Crystal record: Ta4MnCo (I422)

Ta4MnCo was derived from Ta4FeCo (I422) by replacing Fe by Mn.

Method
The geometry is from PBEsol (420 eV cutoff) under symmetry constraints. Values from the hybrid HSE06 and the machine-learned potential PET-OMat-S follow a separate relaxation.

Computing times, on virtual CPUs of a shared AMD EPYC server
Method | k-points | One run
PBEsol | 10×10×10 | 52 s on 1 CPU
r2SCAN | 10×10×10 | 61 s on 1 CPU
HSE06 | 8×8×8 | 63 s on 6 CPUs
PET-OMat-S | n/a | under 1 s on 1 CPU
One run is the wall time to compute the 6-atom cell from scratch, at fixed geometry with those k-points, plus any analysis of its bands, orbitals and charges, which differs between methods.

The properties listed below are for a state with no moment on Co or Mn. The formation energy's elemental references include antiferromagnetic fcc Mn. HSE06 tends to make a metal's bands too wide and its moments too large, so a GGA is often nearer to measurement. The density of states is a broadened average over interpolated bands, and can be 20% or more from the value at the Fermi level itself.

Properties
Property | Method and value
Formation energy (eV/atom) | PBEsol gives −0.142, HSE06 gives 0.278, PET-OMat-S gives −0.128
Volume per atom (Å³) | PBEsol gives 15.30, HSE06 gives 15.54, PET-OMat-S gives 15.81
Bulk modulus (GPa) | PBEsol gives 233, PET-OMat-S gives 207
Density of states at E_F (states/eV per atom) | PBEsol gives 1.08, HSE06 gives 0.64
Shear modulus (GPa) | PBEsol gives 63, PET-OMat-S gives 54
Debye temperature from elasticity (K) | PBEsol gives 276, PET-OMat-S gives 257

It has no band gap in PBEsol, and the states at the Fermi level are mainly Ta d and Mn d. It has none in HSE06 either.

Stability
At 0 K, PBEsol finds no imaginary vibration at the zone centre, though r2SCAN in a DFT program finds a vibration that is very soft or unstable.

Structure
The crystal is tetragonal (I422). Its primitive cell in POSCAR format:
Ta4MnCo
1.0
0 2.5286 -4.2612
0 2.5286 4.2612
4.2612 -2.5286 0
Mn Co Ta
1 1 4
Direct
0 0 0
0.5 0.5 0
0.9142 0.4142 0.8283
0.4142 0.5858 0.5
0.5858 0.0858 0.1717
0.0858 0.9142 0.5